Relaxed structures: Si3Ge5

Biaxial strain was applied to Si3Ge5 in the (010) plane. Positive strain is tensile. Indices refer to the conventional cell of the ordered crystal (Pm). On the hexagonal axes of the simpler crystal in which Ge and Si aren't told apart, (010) is of the type {11-20}. The atoms and the rest of the lattice relaxed, so that the only stress is the imposed one.

Si3Ge5 (Pm), relaxed in PBE (VASP):
{"group": "Pm", "cell": {"a": 6.9, "b": 3.994, "c": 13.093, "beta": 90.03}, "sites": [["Ge", "1a", 0.3335, 0, 0.844], ["Ge", "1a", 0.6675, 0, 0.1585], ["Ge", "1a", 0.999, 0, 0.5936], ["Ge", "1a", 0.9993, 0, 0.0892], ["Ge", "1b", 0.161, 0.5, 0.3461], ["Ge", "1b", 0.1657, 0.5, 0.155], ["Ge", "1b", 0.5006, 0.5, 0.5966], ["Ge", "1b", 0.5011, 0.5, 0.0908], ["Ge", "1b", 0.5048, 0.5, 0.4065], ["Ge", "1b", 0.834, 0.5, 0.8434], ["Si", "1a", 0.3327, 0, 0.6564], ["Si", "1a", 0.6715, 0, 0.3457], ["Si", "1a", 0.9948, 0, 0.4074], ["Si", "1a", 0.9997, 0, 0.9048], ["Si", "1b", 0.5007, 0.5, 0.9055], ["Si", "1b", 0.8342, 0.5, 0.6565]]}

Si3Ge5 (Pm), -1% biaxial strain in the (010) plane, relaxed in PBEsol (GPAW):
{"group": "Pm", "cell": {"a": 6.751, "b": 3.969, "c": 12.81, "beta": 90.02}, "sites": [["Ge", "1a", 0.3354, 0, 0.8443], ["Ge", "1a", 0.6652, 0, 0.1579], ["Ge", "1a", 0.9992, 0, 0.5937], ["Ge", "1a", 0.9993, 0, 0.0901], ["Ge", "1b", 0.16, 0.5, 0.3462], ["Ge", "1b", 0.1641, 0.5, 0.155], ["Ge", "1b", 0.5004, 0.5, 0.5963], ["Ge", "1b", 0.5008, 0.5, 0.0913], ["Ge", "1b", 0.504, 0.5, 0.4063], ["Ge", "1b", 0.836, 0.5, 0.8438], ["Si", "1a", 0, 0, 0.9048], ["Si", "1a", 0.3344, 0, 0.6561], ["Si", "1a", 0.6688, 0, 0.3457], ["Si", "1a", 0.9955, 0, 0.407], ["Si", "1b", 0.5009, 0.5, 0.9053], ["Si", "1b", 0.8359, 0.5, 0.656]]}

Si3Ge5 (Pm), -1% biaxial strain in the (010) plane, relaxed in PBE (VASP):
{"group": "Pm", "cell": {"a": 6.831, "b": 4.013, "c": 12.962, "beta": 90.03}, "sites": [["Ge", "1a", 0.3352, 0, 0.8442], ["Ge", "1a", 0.6657, 0, 0.1583], ["Ge", "1a", 0.999, 0, 0.5938], ["Ge", "1a", 0.9993, 0, 0.0895], ["Ge", "1b", 0.1593, 0.5, 0.3464], ["Ge", "1b", 0.1641, 0.5, 0.1548], ["Ge", "1b", 0.5006, 0.5, 0.5968], ["Ge", "1b", 0.501, 0.5, 0.091], ["Ge", "1b", 0.5046, 0.5, 0.4063], ["Ge", "1b", 0.8358, 0.5, 0.8437], ["Si", "1a", 0.3342, 0, 0.6562], ["Si", "1a", 0.6698, 0, 0.3459], ["Si", "1a", 0.9947, 0, 0.4071], ["Si", "1a", 0.9999, 0, 0.9046], ["Si", "1b", 0.5009, 0.5, 0.9053], ["Si", "1b", 0.8357, 0.5, 0.6562]]}

Si3Ge5 (Pm), +1% biaxial strain in the (010) plane, relaxed in PBEsol (GPAW):
{"group": "Pm", "cell": {"a": 6.887, "b": 3.93, "c": 13.069, "beta": 90.02}, "sites": [["Ge", "1a", 0.332, 0, 0.8438], ["Ge", "1a", 0.6687, 0, 0.1583], ["Ge", "1a", 0.9992, 0, 0.5933], ["Ge", "1a", 0.9993, 0, 0.0896], ["Ge", "1b", 0.1633, 0.5, 0.3455], ["Ge", "1b", 0.1673, 0.5, 0.1553], ["Ge", "1b", 0.5006, 0.5, 0.5959], ["Ge", "1b", 0.5009, 0.5, 0.0909], ["Ge", "1b", 0.504, 0.5, 0.4068], ["Ge", "1b", 0.8325, 0.5, 0.8433], ["Si", "1a", 0.3315, 0, 0.6565], ["Si", "1a", 0.672, 0, 0.3453], ["Si", "1a", 0.9957, 0, 0.4074], ["Si", "1a", 0.9997, 0, 0.9053], ["Si", "1b", 0.5004, 0.5, 0.9059], ["Si", "1b", 0.8329, 0.5, 0.6566]]}

Si3Ge5 (Pm), +1% biaxial strain in the (010) plane, relaxed in PBE (VASP):
{"group": "Pm", "cell": {"a": 6.969, "b": 3.978, "c": 13.224, "beta": 90.03}, "sites": [["Ge", "1a", 0.3321, 0, 0.8438], ["Ge", "1a", 0.6689, 0, 0.1586], ["Ge", "1a", 0.9989, 0, 0.5934], ["Ge", "1a", 0.9993, 0, 0.0889], ["Ge", "1b", 0.1623, 0.5, 0.3459], ["Ge", "1b", 0.1671, 0.5, 0.1551], ["Ge", "1b", 0.5006, 0.5, 0.5964], ["Ge", "1b", 0.5011, 0.5, 0.0906], ["Ge", "1b", 0.5049, 0.5, 0.4068], ["Ge", "1b", 0.8326, 0.5, 0.8432], ["Si", "1a", 0.3315, 0, 0.6566], ["Si", "1a", 0.6729, 0, 0.3455], ["Si", "1a", 0.9949, 0, 0.4076], ["Si", "1a", 0.9996, 0, 0.905], ["Si", "1b", 0.5005, 0.5, 0.9057], ["Si", "1b", 0.8329, 0.5, 0.6568]]}

Si3Ge5 (Pm), +2% biaxial strain in the (010) plane, relaxed in PBEsol (GPAW):
{"group": "Pm", "cell": {"a": 6.955, "b": 3.909, "c": 13.198, "beta": 90.02}, "sites": [["Ge", "1a", 0.3308, 0, 0.8435], ["Ge", "1a", 0.6702, 0, 0.1587], ["Ge", "1a", 0.9988, 0, 0.0891], ["Ge", "1a", 0.9992, 0, 0.593], ["Ge", "1b", 0.1645, 0.5, 0.3454], ["Ge", "1b", 0.1683, 0.5, 0.1557], ["Ge", "1b", 0.5002, 0.5, 0.0907], ["Ge", "1b", 0.501, 0.5, 0.5956], ["Ge", "1b", 0.5042, 0.5, 0.407], ["Ge", "1b", 0.8313, 0.5, 0.8431], ["Si", "1a", 0, 0, 0.9056], ["Si", "1a", 0.3303, 0, 0.6567], ["Si", "1a", 0.6739, 0, 0.3451], ["Si", "1a", 0.9953, 0, 0.4077], ["Si", "1b", 0.5005, 0.5, 0.9062], ["Si", "1b", 0.8315, 0.5, 0.657]]}

Si3Ge5 (Pm), +2% biaxial strain in the (010) plane, relaxed in PBE (VASP):
{"group": "Pm", "cell": {"a": 7.038, "b": 3.96, "c": 13.355, "beta": 90.03}, "sites": [["Ge", "1a", 0.3309, 0, 0.8435], ["Ge", "1a", 0.6703, 0, 0.1589], ["Ge", "1a", 0.9988, 0, 0.0885], ["Ge", "1a", 0.9989, 0, 0.5932], ["Ge", "1b", 0.1634, 0.5, 0.3458], ["Ge", "1b", 0.168, 0.5, 0.1553], ["Ge", "1b", 0.5005, 0.5, 0.0904], ["Ge", "1b", 0.501, 0.5, 0.5962], ["Ge", "1b", 0.5051, 0.5, 0.4069], ["Ge", "1b", 0.8315, 0.5, 0.8431], ["Si", "1a", 0.3304, 0, 0.6568], ["Si", "1a", 0.6745, 0, 0.3454], ["Si", "1a", 0.9945, 0, 0.4078], ["Si", "1a", 0.9998, 0, 0.9053], ["Si", "1b", 0.5006, 0.5, 0.9059], ["Si", "1b", 0.8318, 0.5, 0.657]]}

Si3Ge5 (Pm), +2% biaxial strain in the (010) plane, other dimensions held, relaxed in PBEsol (GPAW):
{"group": "Pm", "cell": {"a": 6.955, "b": 3.948, "c": 13.198, "beta": 90.02}, "sites": [["Ge", "1a", 0.3316, 0, 0.8438], ["Ge", "1a", 0.6692, 0, 0.1583], ["Ge", "1a", 0.9991, 0, 0.5932], ["Ge", "1a", 0.9992, 0, 0.0895], ["Ge", "1b", 0.1636, 0.5, 0.3455], ["Ge", "1b", 0.1676, 0.5, 0.1553], ["Ge", "1b", 0.5007, 0.5, 0.5958], ["Ge", "1b", 0.5007, 0.5, 0.0909], ["Ge", "1b", 0.5042, 0.5, 0.4069], ["Ge", "1b", 0.8321, 0.5, 0.8433], ["Si", "1a", 0.3312, 0, 0.6566], ["Si", "1a", 0.6726, 0, 0.3452], ["Si", "1a", 0.9956, 0, 0.4075], ["Si", "1a", 0.9997, 0, 0.9054], ["Si", "1b", 0.5004, 0.5, 0.906], ["Si", "1b", 0.8325, 0.5, 0.6567]]}

Si3Ge5 (Pm), +2% biaxial strain in the (010) plane, other dimensions held, relaxed in PBE (VASP):
{"group": "Pm", "cell": {"a": 7.038, "b": 3.994, "c": 13.355, "beta": 90.03}, "sites": [["Ge", "1a", 0.3317, 0, 0.8438], ["Ge", "1a", 0.6694, 0, 0.1586], ["Ge", "1a", 0.9988, 0, 0.5934], ["Ge", "1a", 0.9992, 0, 0.0888], ["Ge", "1b", 0.1627, 0.5, 0.3458], ["Ge", "1b", 0.1674, 0.5, 0.155], ["Ge", "1b", 0.5007, 0.5, 0.5964], ["Ge", "1b", 0.501, 0.5, 0.0906], ["Ge", "1b", 0.505, 0.5, 0.4069], ["Ge", "1b", 0.8322, 0.5, 0.8432], ["Si", "1a", 0.3311, 0, 0.6567], ["Si", "1a", 0.6734, 0, 0.3455], ["Si", "1a", 0.9948, 0, 0.4076], ["Si", "1a", 0.9996, 0, 0.9051], ["Si", "1b", 0.5005, 0.5, 0.9058], ["Si", "1b", 0.8325, 0.5, 0.6569]]}
